Relaxed structures: W4Ag

In W4Ag, one Ag atom in 5 was replaced by Cu or Cd. All runs used one cell of 25 atoms, in which the atoms and the lattice relaxed.

W4Ag (I4/m), relaxed in r2SCAN+rVV10 (our DFT code):
{"group": "I4/m", "cell": {"a": 7.088, "c": 3.19}, "sites": [["Ag", "2a", 0, 0, 0], ["W", "8h", 0.1089, 0.6904, 0.5]]}

Cu substituting for Ag in W4Ag (I4/m), 1 in 5, relaxed in r2SCAN (our DFT code):
{"group": "I4/m", "cell": {"a": 7.074, "c": 15.984}, "sites": [["Ag", "4e", 0, 0, 0.2006], ["Ag", "4e", 0, 0, 0.4001], ["Cu", "2a", 0, 0, 0], ["W", "8h", 0.1123, 0.6893, 0.5], ["W", "16i", 0.105, 0.695, 0.0985], ["W", "16i", 0.1092, 0.6899, 0.2997]]}

Cu substituting for Ag in W4Ag (I4/m), 1 in 5, relaxed in PBEsol (our DFT code):
{"group": "I4/m", "cell": {"a": 7.033, "c": 15.927}, "sites": [["Ag", "4e", 0, 0, 0.2007], ["Ag", "4e", 0, 0, 0.4002], ["Cu", "2a", 0, 0, 0], ["W", "8h", 0.1118, 0.6895, 0.5], ["W", "16i", 0.106, 0.6951, 0.0986], ["W", "16i", 0.1092, 0.6901, 0.2999]]}

Cu substituting for Ag in W4Ag (I4/m), 1 in 5, relaxed in BEEF-vdW (VASP):
{"group": "I4/m", "cell": {"a": 7.147, "c": 16.04}, "sites": [["Ag", "4e", 0, 0, 0.2007], ["Ag", "4e", 0, 0, 0.4002], ["Cu", "2a", 0, 0, 0], ["W", "8h", 0.1119, 0.6884, 0.5], ["W", "16i", 0.1051, 0.6944, 0.0985], ["W", "16i", 0.1089, 0.6892, 0.2998]]}

Cu substituting for Ag in W4Ag (I4/m), 1 in 5, relaxed in r2SCAN+rVV10 (our DFT code):
{"group": "I4/m", "cell": {"a": 7.047, "c": 15.963}, "sites": [["Ag", "4e", 0, 0, 0.2006], ["Ag", "4e", 0, 0, 0.4001], ["Cu", "2a", 0, 0, 0], ["W", "8h", 0.1119, 0.6899, 0.5], ["W", "16i", 0.105, 0.6954, 0.0985], ["W", "16i", 0.109, 0.6904, 0.2998]]}

Cu substituting for Ag in W4Ag (I4/m), 1 in 5, relaxed in HSE06 (our DFT code):
{"group": "I4/m", "cell": {"a": 7.072, "c": 15.94}, "sites": [["Ag", "4e", 0, 0, 0.2003], ["Ag", "4e", 0, 0, 0.4001], ["Cu", "2a", 0, 0, 0], ["W", "8h", 0.1127, 0.6892, 0.5], ["W", "16i", 0.1041, 0.695, 0.0984], ["W", "16i", 0.1089, 0.6902, 0.2995]]}

Cd substituting for Ag in W4Ag (I4/m), 1 in 5, relaxed in r2SCAN (our DFT code):
{"group": "I4/m", "cell": {"a": 7.14, "c": 15.944}, "sites": [["Ag", "4e", 0, 0, 0.1995], ["Ag", "4e", 0, 0, 0.3999], ["Cd", "2a", 0, 0, 0], ["W", "8h", 0.1087, 0.6898, 0.5], ["W", "16i", 0.108, 0.6895, 0.3], ["W", "16i", 0.1118, 0.6881, 0.1004]]}

Cd substituting for Ag in W4Ag (I4/m), 1 in 5, relaxed in PBEsol (our DFT code):
{"group": "I4/m", "cell": {"a": 7.1, "c": 15.877}, "sites": [["Ag", "4e", 0, 0, 0.1995], ["Ag", "4e", 0, 0, 0.3998], ["Cd", "2a", 0, 0, 0], ["W", "8h", 0.109, 0.6899, 0.5], ["W", "16i", 0.1083, 0.6896, 0.2999], ["W", "16i", 0.1117, 0.6883, 0.1004]]}

Cd substituting for Ag in W4Ag (I4/m), 1 in 5, relaxed in BEEF-vdW (VASP):
{"group": "I4/m", "cell": {"a": 7.218, "c": 15.989}, "sites": [["Ag", "4e", 0, 0, 0.1996], ["Ag", "4e", 0, 0, 0.3999], ["Cd", "2a", 0, 0, 0], ["W", "8h", 0.1087, 0.689, 0.5], ["W", "16i", 0.1081, 0.6886, 0.3], ["W", "16i", 0.1118, 0.6872, 0.1005]]}

Cd substituting for Ag in W4Ag (I4/m), 1 in 5, relaxed in r2SCAN+rVV10 (our DFT code):
{"group": "I4/m", "cell": {"a": 7.114, "c": 15.915}, "sites": [["Ag", "4e", 0, 0, 0.1995], ["Ag", "4e", 0, 0, 0.3999], ["Cd", "2a", 0, 0, 0], ["W", "8h", 0.1084, 0.6902, 0.5], ["W", "16i", 0.1077, 0.6901, 0.3], ["W", "16i", 0.1116, 0.6886, 0.1004]]}

Cd substituting for Ag in W4Ag (I4/m), 1 in 5, relaxed in HSE06 (our DFT code):
{"group": "I4/m", "cell": {"a": 7.131, "c": 15.917}, "sites": [["Ag", "4e", 0, 0, 0.1994], ["Ag", "4e", 0, 0, 0.3999], ["Cd", "2a", 0, 0, 0], ["W", "8h", 0.1081, 0.6899, 0.5], ["W", "16i", 0.1072, 0.6899, 0.3], ["W", "16i", 0.1119, 0.6881, 0.1005]]}
